Crystal record: Co2Al2Ga (P-3m1)

This crystal was built from Co2Al2Ge (P-3m1) by replacing Ge by Ga.

We optimised the atoms and lattice with plane-wave r2SCAN in VASP, keeping the symmetry. We then ran RPA@r2SCAN (VASP) on the result. For comparison we relaxed it with PBEsol (GPAW) and the machine-learned potential SevenNet-l3i5.

Computing times, on virtual CPUs of a shared AMD EPYC server
Method | k-points | One run
r2SCAN (VASP) | 11×11×8 | not given
r2SCAN (GPAW) | 11×11×8 | 76 s on 8 CPUs
PBEsol (GPAW) | 11×11×8 | 57 s on 4 CPUs
rMGGAC (VASP) | 11×11×8 | not given
RPA@r2SCAN (VASP) | n/a | not given
SevenNet-l3i5 | n/a | under 1 s on 1 CPU
PBEsol+DMFT (w2dynamics) | 16×16×12 | not given
One run is the wall time to compute the 5-atom cell from scratch, at fixed geometry with those k-points, plus any analysis of its bands, orbitals and charges, which differs between methods. The RPA's time for a cell covers about twenty starts of its program, on the primitive cell and several k-meshes, which count as one run. DMFT's k-points and times are for primitive cells, which can have fewer atoms, and one run covers its bands and all the iterations of its loop.

The properties listed below are for a state with no moment on Co. The RPA's numerical error is about 5 meV per atom in a crystal with a clear gap and 15 in one without, or at times three times that, so it doesn't resolve smaller differences. Its formation energies count from magnetic elements whose own energies can be 0.1 to 0.2 eV per atom off. The density of states is a broadened average over interpolated bands, and can be 20% or more from the value at the Fermi level itself.

The crystal is trigonal (P-3m1). Its primitive cell in POSCAR format:
Co2Al2Ga
1.0
3.985 0 0
-1.9925 3.4511 0
0 0 4.8513
Al Co Ga
2 2 1
Direct
0.3333 0.6667 0.6435
0.6667 0.3333 0.3565
0.3333 0.6667 0.142
0.6667 0.3333 0.858
0 0 0

Property | Method and value
Formation energy (eV/atom) | r2SCAN gives −0.320, PBEsol gives −0.394, RPA@r2SCAN gives −0.317, SevenNet-l3i5 gives −0.491
Volume per atom (Å³) | r2SCAN gives 13.34, PBEsol gives 13.45, SevenNet-l3i5 gives 13.68
Bulk modulus (GPa) | SevenNet-l3i5 gives 153
Density of states within 0.4 eV of E_F (states/eV per atom) | r2SCAN gives 0.72, PBEsol gives 0.75

It has no band gap in r2SCAN, and the states at the Fermi level are mainly Co d. Dynamical mean-field theory (PBEsol+DMFT in w2dynamics; U = 7.3 eV and J = 0.88 eV on Co d) describes the paramagnet at 600 K. Such results depend on U and J. The paramagnet is a Fermi liquid. It has a mass enhancement of 1.4 and no large unscreened d moment.

At 0 K, SevenNet-l3i5 finds no imaginary vibration in a supercell of 40 atoms.